Relaxed structures: BaAuO2

Films of BaAuO2 were cut with (10-10) or (11-20) faces. Each has the bulk's composition, and bare surfaces. Indices refer to the conventional cell of the ordered crystal (R-3m). The in-plane lattice was held at the bulk's, and all atoms relaxed.

BaAuO2 (R-3m), relaxed in PBEsol (Quantum ESPRESSO):
{"group": "R-3m", "cell": {"a": 4.207, "c": 17.946}, "sites": [["Au", "3b", 0, 0, 0.5], ["Ba", "3a", 0, 0, 0], ["O", "6c", 0, 0, 0.3934]]}

The (10-10) surface of BaAuO2 (R-3m), 10.9 Å film, relaxed in r2SCAN (VASP):
36
Lattice="4.2221 0 0 0 18.0734 0 0 0 22.6523" pbc="T T F"
O 2.111 12.854 6.36
Au 2.111 14.729 6.364
O 2.111 16.569 6.357
Ba 2.111 6.173 7.061
Ba 0 12.02 7.736
O 0 5.282 7.839
O 0 1.423 7.925
Au 0 3.315 7.888
Ba 2.111 0.021 8.434
O 2.111 10.95 8.837
Au 2.111 9.022 9.031
O 2.111 7.081 9.292
O 0 16.929 9.712
Au 0 15.025 9.885
O 0 13.106 10.064
Ba 0 6.04 10.57
O 2.111 1.138 10.948
Au 2.111 3.012 11.326
Ba 2.111 12.049 11.326
O 2.111 4.886 11.704
Ba 0 18.058 12.082
O 0 10.991 12.588
Au 0 9.073 12.767
O 0 7.169 12.94
O 2.111 17.017 13.36
Au 2.111 15.075 13.622
O 2.111 13.148 13.816
Ba 2.111 6.004 14.218
O 0 4.602 14.727
O 0 0.742 14.813
Au 0 2.71 14.764
Ba 0 12.078 14.916
Ba 2.111 17.924 15.591
O 2.111 7.529 16.296
Au 2.111 9.369 16.288
O 2.111 11.244 16.292

The (10-10) surface of BaAuO2 (R-3m), 10.9 Å film, relaxed in PBEsol (Quantum ESPRESSO):
36
Lattice="4.2069 0 0 0 17.9459 0 0 0 22.6523" pbc="T T F"
O 2.103 12.7 6.378
Au 2.103 14.578 6.398
O 2.103 16.421 6.389
Ba 2.103 6.121 7.108
Ba 0 11.926 7.753
O 0 1.391 7.87
Au 0 3.282 7.897
O 0 5.244 7.914
Ba 2.103 0.013 8.427
O 2.103 10.867 8.858
Au 2.103 8.947 9.065
O 2.103 7.016 9.345
O 0 16.818 9.691
Au 0 14.916 9.873
O 0 13.003 10.071
Ba 0 5.984 10.604
O 2.103 1.125 10.913
Au 2.103 2.991 11.326
Ba 2.103 11.964 11.326
O 2.103 4.857 11.739
Ba 0 17.944 12.049
O 0 10.925 12.581
Au 0 9.012 12.779
O 0 7.11 12.962
O 2.103 16.912 13.307
Au 2.103 14.981 13.588
O 2.103 13.061 13.794
Ba 2.103 5.969 14.225
O 0 0.738 14.739
Au 0 2.7 14.755
O 0 4.591 14.782
Ba 0 12.002 14.899
Ba 2.103 17.807 15.545
O 2.103 7.507 16.264
Au 2.103 9.35 16.254
O 2.103 11.228 16.275

The (11-20) surface of BaAuO2 (R-3m), 10.4 Å film, relaxed in r2SCAN (VASP):
20
Lattice="6.4989 -0.0019 0 -2.7409 6.7798 0 0 0 21.3591" pbc="T T F"
Au 3.249 -0.001 6.56
O 4.932 0.857 6.558
Ba -1.37 3.39 6.609
O -1.174 5.92 6.558
Ba 0 0 8.539
O 0.076 2.687 8.539
Au 1.879 3.389 8.54
O 3.682 4.091 8.539
Au 3.249 -0.001 10.68
O 5.031 0.699 10.68
Ba -1.37 3.39 10.68
O -1.273 6.079 10.68
Ba 0 0 12.82
O 0.076 2.687 12.82
Au 1.879 3.389 12.819
O 3.682 4.091 12.82
Au 3.249 -0.001 14.8
O 4.932 0.857 14.801
Ba -1.37 3.39 14.75
O -1.174 5.92 14.801

The (11-20) surface of BaAuO2 (R-3m), 10.4 Å film, relaxed in PBEsol (Quantum ESPRESSO):
20
Lattice="6.4563 -0.0097 0 -2.7311 6.7554 0 0 0 21.3591" pbc="T T F"
Au 3.228 -0.005 6.587
O 4.915 0.846 6.572
Ba -1.366 3.378 6.627
O -1.19 5.9 6.572
Ba 0 0 8.548
O 0.065 2.669 8.552
Au 1.863 3.373 8.55
O 3.66 4.077 8.552
Au 3.228 -0.005 10.68
O 5.007 0.697 10.68
Ba -1.366 3.378 10.68
O -1.282 6.049 10.68
Ba 0 0 12.811
O 0.065 2.669 12.807
Au 1.863 3.373 12.809
O 3.66 4.077 12.807
Ba -1.366 3.378 14.732
Au 3.228 -0.005 14.772
O 4.915 0.846 14.787
O -1.19 5.9 14.787
